Relaxed structures: Ag4CuIn

One point defect at a time was put into Ag4CuIn: Cu-on-Ag antisite (next to 8 Ag and 4 In); In vacancy (12-fold site). The perfect cell has 36 atoms. Its lattice was held, and the atoms relaxed.

Ag4CuIn (Cm), relaxed in r2SCAN:
{"group": "Cm", "cell": {"a": 14.572, "b": 3.005, "c": 10.058, "beta": 111.18}, "sites": [["Ag", "2a", 0.0438, 0.5, 0.2364], ["Ag", "2a", 0.187, 0.5, 0.9846], ["Ag", "2a", 0.2124, 0, 0.24], ["Ag", "2a", 0.26, 0.5, 0.7526], ["Ag", "2a", 0.3233, 0.5, 0.5024], ["Ag", "2a", 0.3661, 0, 0.0008], ["Ag", "2a", 0.3794, 0.5, 0.2509], ["Ag", "2a", 0.4896, 0, 0.5078], ["Cu", "2a", 0.0356, 0, 0.0099], ["Cu", "2a", 0.1009, 0, 0.7466], ["In", "2a", 0.1521, 0, 0.4949], ["In", "2a", 0.4497, 0, 0.7731]]}

Ag4CuIn (Cm), relaxed in PBEsol:
{"group": "Cm", "cell": {"a": 14.423, "b": 2.975, "c": 9.936, "beta": 111.05}, "sites": [["Ag", "2a", 0.0437, 0.5, 0.2368], ["Ag", "2a", 0.1888, 0.5, 0.9863], ["Ag", "2a", 0.2125, 0, 0.2409], ["Ag", "2a", 0.2595, 0.5, 0.7522], ["Ag", "2a", 0.3232, 0.5, 0.502], ["Ag", "2a", 0.3668, 0, 0.0007], ["Ag", "2a", 0.3795, 0.5, 0.2508], ["Ag", "2a", 0.49, 0, 0.5077], ["Cu", "2a", 0.0367, 0, 0.0087], ["Cu", "2a", 0.1002, 0, 0.7486], ["In", "2a", 0.1523, 0, 0.4948], ["In", "2a", 0.4468, 0, 0.7706]]}

Ag4CuIn (Cm), relaxed in r2SCAN+D3(BJ)-ATM:
{"group": "Cm", "cell": {"a": 14.513, "b": 2.99, "c": 10.012, "beta": 111.14}, "sites": [["Ag", "2a", 0.0438, 0.5, 0.2365], ["Ag", "2a", 0.1874, 0.5, 0.9851], ["Ag", "2a", 0.2125, 0, 0.2403], ["Ag", "2a", 0.26, 0.5, 0.7524], ["Ag", "2a", 0.3234, 0.5, 0.5026], ["Ag", "2a", 0.3662, 0, 0.0008], ["Ag", "2a", 0.3794, 0.5, 0.2508], ["Ag", "2a", 0.4898, 0, 0.5077], ["Cu", "2a", 0.0357, 0, 0.0094], ["Cu", "2a", 0.1007, 0, 0.747], ["In", "2a", 0.1521, 0, 0.4948], ["In", "2a", 0.4491, 0, 0.7725]]}

A neutral Cu-on-Ag antisite (next to 8 Ag and 4 In) in Ag4CuIn (Cm), 36-atom cell, relaxed in r2SCAN:
36
Lattice="7.2704 -4.5082 0.4796 7.2704 4.5082 0.4796 -4.2433 0 9.1192" pbc="T T T"
Ag 4.451 -0.009 0.405
Ag 11.807 -1.503 0.934
Ag 11.721 1.512 0.885
Ag 2.44 -0.012 2.48
In 6.993 3.005 2.55
In 7.112 -2.982 2.684
Cu 4.762 -1.503 2.659
In 7.112 -0.023 2.684
Cu 4.749 1.414 2.689
Ag 9.759 -1.503 2.985
Ag 9.711 1.514 2.96
Cu 12.02 0.089 3.168
Ag 0.447 0.003 4.703
In 2.928 -1.503 4.915
In 2.873 1.515 4.943
Ag 5.305 3.005 4.942
Ag 5.371 -2.972 4.993
Ag 5.371 -0.033 4.993
Cu 7.737 -1.503 5.224
Ag 7.717 1.5 5.183
In 10.143 -0.012 5.423
Ag -1.449 -0.018 6.938
Ag 0.958 -1.503 7.19
Ag 0.942 1.508 7.168
Ag 3.397 -2.992 7.388
Ag 5.868 -1.503 7.404
Ag 3.397 -0.014 7.388
Ag 5.822 1.521 7.418
Ag 3.346 3.005 7.45
Ag 8.212 -0.005 7.647
Cu 2.529 -1.503 9.512
Cu 2.535 1.377 9.494
Ag 4.987 -2.988 9.716
Ag 4.987 -0.018 9.716
Ag 4.934 3.005 9.724
Cu 9.806 0.126 9.974

A neutral Cu-on-Ag antisite (next to 8 Ag and 4 In) in Ag4CuIn (Cm), 36-atom cell, relaxed in PBEsol:
36
Lattice="7.1951 -4.4627 0.4853 7.1951 4.4627 0.4853 -4.1851 0 9.0112" pbc="T T T"
Ag 4.399 -0.003 0.398
Ag 11.648 -1.488 0.922
Ag 11.594 1.491 0.884
Ag 2.425 -0.009 2.461
Cu 4.725 -1.488 2.626
In 6.968 2.975 2.576
In 7.051 -2.956 2.668
In 7.051 -0.019 2.668
Cu 4.712 1.43 2.652
Ag 9.62 1.497 2.946
Ag 9.638 -1.488 2.972
Cu 11.907 0.058 3.138
Ag 0.454 0.007 4.657
Ag 5.316 -2.946 4.941
In 2.903 -1.488 4.873
Ag 5.316 -0.029 4.941
In 2.854 1.499 4.89
Ag 5.261 2.975 4.911
Ag 7.649 1.481 5.142
Cu 7.652 -1.488 5.192
In 10.049 -0.012 5.376
Ag -1.416 -0.01 6.862
Ag 0.962 -1.488 7.106
Ag 0.95 1.499 7.085
Ag 3.373 -2.967 7.311
Ag 5.81 -1.488 7.333
Ag 3.373 -0.008 7.311
Ag 5.779 1.498 7.348
Ag 3.345 2.975 7.347
Ag 8.145 -0.011 7.571
Cu 2.502 -1.488 9.408
Cu 2.51 1.409 9.394
Ag 4.935 -2.961 9.618
Ag 4.935 -0.014 9.618
Ag 4.901 2.975 9.621
Cu 9.705 0.078 9.879

A neutral In vacancy (12-fold site) in Ag4CuIn (Cm), 36-atom cell, relaxed in r2SCAN:
35
Lattice="7.2704 -4.5082 0.4796 7.2704 4.5082 0.4796 -4.2433 0 9.1192" pbc="T T T"
Ag 4.469 0.013 0.404
Ag 9.176 -3.005 0.609
Ag 9.251 0.005 0.613
Ag 9.251 3 0.613
Ag 11.74 -1.516 0.884
Ag 11.814 1.503 0.929
Ag 2.48 0.074 2.548
In 7.028 -3.005 2.63
In 7.106 0 2.627
Cu 4.797 1.503 2.632
In 7.106 3.006 2.627
Cu 4.738 -1.4 2.702
Ag 9.751 -1.576 3.027
Ag 9.799 1.503 3.015
Cu 12.009 -0.103 3.182
Ag 0.425 0.053 4.696
Ag 5.23 -3.005 4.958
In 2.86 -1.37 4.962
Ag 5.238 0.074 4.969
Ag 5.238 2.931 4.969
Ag 7.696 -1.556 5.175
Ag 7.714 1.503 5.183
In 10.131 -0.133 5.441
Ag -1.445 0.011 6.929
Ag 0.965 -1.467 7.192
Ag 0.983 1.503 7.153
Ag 3.362 -3.005 7.397
Ag 5.825 -1.514 7.408
Ag 3.416 0.04 7.371
Ag 5.865 1.503 7.43
Ag 3.416 2.965 7.371
Ag 8.235 -0.036 7.671
Cu 2.559 -1.45 9.484
Cu 2.562 1.503 9.474
Cu 9.829 -0.053 9.964

A neutral In vacancy (12-fold site) in Ag4CuIn (Cm), 36-atom cell, relaxed in PBEsol:
35
Lattice="7.1951 -4.4627 0.4853 7.1951 4.4627 0.4853 -4.1851 0 9.0112" pbc="T T T"
Ag 4.401 0.019 0.391
Ag 9.153 0.009 0.624
Ag 9.153 2.966 0.624
Ag 11.596 -1.507 0.876
Ag 11.684 1.488 0.926
Ag 2.456 0.073 2.52
In 6.974 -2.975 2.613
In 7.071 0.003 2.637
Cu 4.763 1.488 2.605
In 7.071 2.972 2.637
Cu 4.712 -1.377 2.659
Ag 9.652 -1.561 3.006
Ag 9.717 1.488 3.011
Cu 11.907 -0.111 3.144
Ag 0.418 0.056 4.645
Ag 5.167 -2.975 4.899
In 2.838 -1.335 4.918
Ag 5.201 0.073 4.924
Ag 5.201 2.902 4.924
Ag 7.613 -1.543 5.13
Ag 7.656 1.488 5.153
In 10.033 -0.152 5.403
Ag -1.429 0.014 6.845
Ag 0.962 -1.448 7.11
Ag 0.982 1.488 7.067
Ag 3.329 -2.975 7.312
Ag 5.766 -1.501 7.33
Ag 3.395 0.046 7.295
Ag 3.395 2.93 7.295
Ag 5.817 1.488 7.36
Ag 8.157 -0.039 7.595
Cu 2.532 -1.417 9.386
Cu 2.528 1.488 9.384
Ag 4.883 -2.975 9.621
Cu 9.727 -0.07 9.871

A neutral In vacancy (12-fold site) in Ag4CuIn (Cm), 36-atom cell, relaxed in r2SCAN+D3(BJ)-ATM:
35
Lattice="7.2405 -4.4856 0.4807 7.2405 4.4856 0.4807 -4.2218 0 9.0783" pbc="T T T"
Ag 4.45 0.013 0.403
Ag 9.141 -2.99 0.611
Ag 9.213 0.004 0.615
Ag 9.213 2.986 0.615
Ag 11.691 -1.509 0.884
Ag 11.761 1.495 0.926
Ag 2.473 0.073 2.542
In 7.01 -2.99 2.625
In 7.081 -0.001 2.623
Cu 4.78 1.495 2.624
In 7.081 2.992 2.623
Cu 4.725 -1.402 2.689
Ag 9.713 -1.568 3.023
Ag 9.753 1.495 3.007
Cu 11.965 -0.094 3.17
Ag 0.427 0.052 4.675
Ag 5.21 -2.99 4.94
In 2.849 -1.367 4.943
Ag 5.212 0.074 4.949
Ag 5.212 2.917 4.949
Ag 7.668 -1.547 5.155
Ag 7.681 1.495 5.164
In 10.09 -0.128 5.423
Ag -1.436 0.011 6.898
Ag 0.984 1.495 7.118
Ag 0.963 -1.46 7.16
Ag 3.405 0.04 7.337
Ag 3.405 2.95 7.337
Ag 3.352 -2.99 7.365
Ag 5.804 -1.506 7.379
Ag 5.843 1.495 7.402
Ag 8.204 -0.035 7.641
Cu 2.551 -1.446 9.448
Cu 2.556 1.495 9.437
Cu 9.791 -0.049 9.928
